Crystal record: BaCuSnTe4 (I-4)

BaCuSnTe4 was derived from BaCoSnSe4 (I-4; itself made from BaFe2S4 by substitution) by replacing Se by Te, then replacing Co by Cu.

Method
The geometry is from PBE (GPAW, 650 eV cutoff) under symmetry constraints. Values from the machine-learned potential PET-OMat-S follow a separate relaxation.

Computing times, on virtual CPUs of a shared server
Method | k-points | One run
PBE (GPAW) | 7×7×7 | 2.4 min on 8 CPUs
MS2 (VASP) | 7×7×7 | not given
PET-OMat-S | n/a | under 1 s on 1 CPU
One run is the wall time to compute the 7-atom cell from scratch, at fixed geometry with those k-points, plus any analysis of its bands, orbitals and charges, which differs between methods.

A machine-learned potential finds that this structure, once disturbed, distorts and gains at least 45 meV per atom. The density of states is a broadened average over interpolated bands, and can be 20% or more from the value at the Fermi level itself.

Structure
The crystal is tetragonal (I-4). Its primitive cell in fractional coordinates:
a, b, c = 6.952, 6.952, 6.952 Å; α, β, γ = 100.76°, 100.76°, 128.81°
Cu 0.25 0.75 0.5
Te 0.6221 0.7607 0.4448
Te 0.8227 0.3779 0.1385
Te 0.2393 0.6841 0.8615
Te 0.3159 0.1773 0.5552
Sn 0.75 0.25 0.5
Ba 0 0 0

Properties
Method | Formation energy (eV/atom) | Volume per atom (Å³) | Density of states at E_F (states/eV per atom)
PBE | −0.500 | 33.74 | 0.60
PET-OMat-S | −0.516 | 33.84 | n/a

It has no band gap in PBE, and the states at the Fermi level are mainly Te p.

Stability
At 0 K, PET-OMat-S finds it unstable, with imaginary vibration at the zone centre (down to 42i cm⁻¹).